Relaxed structures: Sc2HfIn

In Sc2HfIn, one Sc atom in 16 was replaced by Zr, Cd or Lu. All runs used one cell of 32 atoms, in which the atoms and the lattice relaxed.

Sc2HfIn (P4/mmm), relaxed in PBEsol:
{"group": "P4/mmm", "cell": {"a": 3.24, "c": 8.374}, "sites": [["Hf", "1c", 0.5, 0.5, 0], ["In", "1d", 0.5, 0.5, 0.5], ["Sc", "2g", 0, 0, 0.2537]]}

Sc2HfIn (P4/mmm), relaxed in HISS:
{"group": "P4/mmm", "cell": {"a": 3.324, "c": 8.323}, "sites": [["Hf", "1c", 0.5, 0.5, 0], ["In", "1d", 0.5, 0.5, 0.5], ["Sc", "2g", 0, 0, 0.2563]]}

Zr substituting for Sc in Sc2HfIn (P4/mmm), 1 in 16, relaxed in PBEsol:
{"group": "I4mm", "cell": {"a": 9.156, "c": 16.775}, "sites": [["Hf", "8d", 0, 0.2482, 0.0004], ["Hf", "8d", 0, 0.2503, 0.4997], ["In", "8d", 0, 0.2502, 0.2504], ["In", "8d", 0, 0.2502, 0.7498], ["Sc", "2a", 0, 0, 0.3728], ["Sc", "2a", 0, 0, 0.6267], ["Sc", "2a", 0, 0, 0.8737], ["Sc", "4b", 0, 0.5, 0.1268], ["Sc", "4b", 0, 0.5, 0.3725], ["Sc", "8c", 0.2496, 0.2496, 0.1268], ["Sc", "8c", 0.25, 0.25, 0.8733], ["Zr", "2a", 0, 0, 0.1261]]}

Zr substituting for Sc in Sc2HfIn (P4/mmm), 1 in 16, relaxed in r2SCAN:
{"group": "I4mm", "cell": {"a": 9.305, "c": 16.829}, "sites": [["Hf", "8d", 0, 0.247, 0.0007], ["Hf", "8d", 0, 0.2495, 0.4997], ["In", "8d", 0, 0.2505, 0.7497], ["In", "8d", 0, 0.2506, 0.2504], ["Sc", "2a", 0, 0, 0.372], ["Sc", "2a", 0, 0, 0.6275], ["Sc", "2a", 0, 0, 0.8727], ["Sc", "4b", 0, 0.5, 0.1272], ["Sc", "4b", 0, 0.5, 0.3719], ["Sc", "8c", 0.2496, 0.2496, 0.1275], ["Sc", "8c", 0.2499, 0.2499, 0.8727], ["Zr", "2a", 0, 0, 0.1272]]}

Zr substituting for Sc in Sc2HfIn (P4/mmm), 1 in 16, relaxed in HSE06:
{"group": "I4mm", "cell": {"a": 9.352, "c": 16.802}, "sites": [["Hf", "8d", 0, 0.2453, 0.0009], ["Hf", "8d", 0, 0.2485, 0.4996], ["In", "8d", 0, 0.2511, 0.7496], ["In", "8d", 0, 0.2511, 0.2504], ["Sc", "2a", 0, 0, 0.3717], ["Sc", "2a", 0, 0, 0.6279], ["Sc", "2a", 0, 0, 0.8721], ["Sc", "4b", 0, 0.5, 0.1268], ["Sc", "4b", 0, 0.5, 0.3719], ["Sc", "8c", 0.2493, 0.2493, 0.1275], ["Sc", "8c", 0.2498, 0.2498, 0.8726], ["Zr", "2a", 0, 0, 0.1281]]}

Cd substituting for Sc in Sc2HfIn (P4/mmm), 1 in 16, relaxed in PBEsol:
{"group": "I4mm", "cell": {"a": 9.171, "c": 16.691}, "sites": [["Cd", "2a", 0, 0, 0.114], ["Hf", "8d", 0, 0.2577, 0.5012], ["Hf", "8d", 0, 0.2615, 0.999], ["In", "8d", 0, 0.2419, 0.2503], ["In", "8d", 0, 0.2445, 0.7492], ["Sc", "2a", 0, 0, 0.3792], ["Sc", "2a", 0, 0, 0.6246], ["Sc", "2a", 0, 0, 0.8738], ["Sc", "4b", 0, 0.5, 0.1299], ["Sc", "4b", 0, 0.5, 0.3706], ["Sc", "8c", 0.2463, 0.2463, 0.1279], ["Sc", "8c", 0.25, 0.25, 0.8742]]}

Lu substituting for Sc in Sc2HfIn (P4/mmm), 1 in 16, relaxed in PBEsol:
{"group": "I4mm", "cell": {"a": 9.18, "c": 16.796}, "sites": [["Hf", "8d", 0, 0.2495, 0.4996], ["Hf", "8d", 0, 0.2519, 0.9991], ["In", "8d", 0, 0.25, 0.7504], ["In", "8d", 0, 0.2526, 0.251], ["Lu", "2a", 0, 0, 0.1265], ["Sc", "2a", 0, 0, 0.3727], ["Sc", "2a", 0, 0, 0.627], ["Sc", "2a", 0, 0, 0.8736], ["Sc", "4b", 0, 0.5, 0.1267], ["Sc", "4b", 0, 0.5, 0.3735], ["Sc", "8c", 0.2489, 0.2489, 0.6268], ["Sc", "8c", 0.25, 0.25, 0.3731]]}

Lu substituting for Sc in Sc2HfIn (P4/mmm), 1 in 16, relaxed in r2SCAN:
{"group": "I4mm", "cell": {"a": 9.322, "c": 16.869}, "sites": [["Hf", "8d", 0, 0.2496, 0.4996], ["Hf", "8d", 0, 0.2522, 0.9991], ["In", "8d", 0, 0.2501, 0.7505], ["In", "8d", 0, 0.2528, 0.251], ["Lu", "2a", 0, 0, 0.1274], ["Sc", "2a", 0, 0, 0.3718], ["Sc", "2a", 0, 0, 0.6278], ["Sc", "2a", 0, 0, 0.873], ["Sc", "4b", 0, 0.5, 0.1273], ["Sc", "4b", 0, 0.5, 0.3728], ["Sc", "8c", 0.2487, 0.2487, 0.6275], ["Sc", "8c", 0.2499, 0.2499, 0.3723]]}

Lu substituting for Sc in Sc2HfIn (P4/mmm), 1 in 16, relaxed in HSE06:
{"group": "I4mm", "cell": {"a": 9.368, "c": 16.862}, "sites": [["Hf", "8d", 0, 0.2499, 0.4995], ["Hf", "8d", 0, 0.2531, 0.9987], ["In", "8d", 0, 0.25, 0.7506], ["In", "8d", 0, 0.253, 0.2511], ["Lu", "2a", 0, 0, 0.1276], ["Sc", "2a", 0, 0, 0.3716], ["Sc", "2a", 0, 0, 0.6279], ["Sc", "2a", 0, 0, 0.8731], ["Sc", "4b", 0, 0.5, 0.1275], ["Sc", "4b", 0, 0.5, 0.3726], ["Sc", "8c", 0.2483, 0.2483, 0.6277], ["Sc", "8c", 0.2499, 0.2499, 0.3722]]}

Lu substituting for Sc in Sc2HfIn (P4/mmm), 1 in 16, relaxed in HISS:
{"group": "I4mm", "cell": {"a": 9.415, "c": 16.71}, "sites": [["Hf", "8d", 0, 0.25, 0.4995], ["Hf", "8d", 0, 0.2535, 0.9986], ["In", "8d", 0, 0.25, 0.7508], ["In", "8d", 0, 0.2528, 0.2511], ["Lu", "2a", 0, 0, 0.1277], ["Sc", "2a", 0, 0, 0.3712], ["Sc", "2a", 0, 0, 0.6284], ["Sc", "2a", 0, 0, 0.8729], ["Sc", "4b", 0, 0.5, 0.128], ["Sc", "4b", 0, 0.5, 0.3722], ["Sc", "8c", 0.2481, 0.2481, 0.6282], ["Sc", "8c", 0.2498, 0.2498, 0.3717]]}
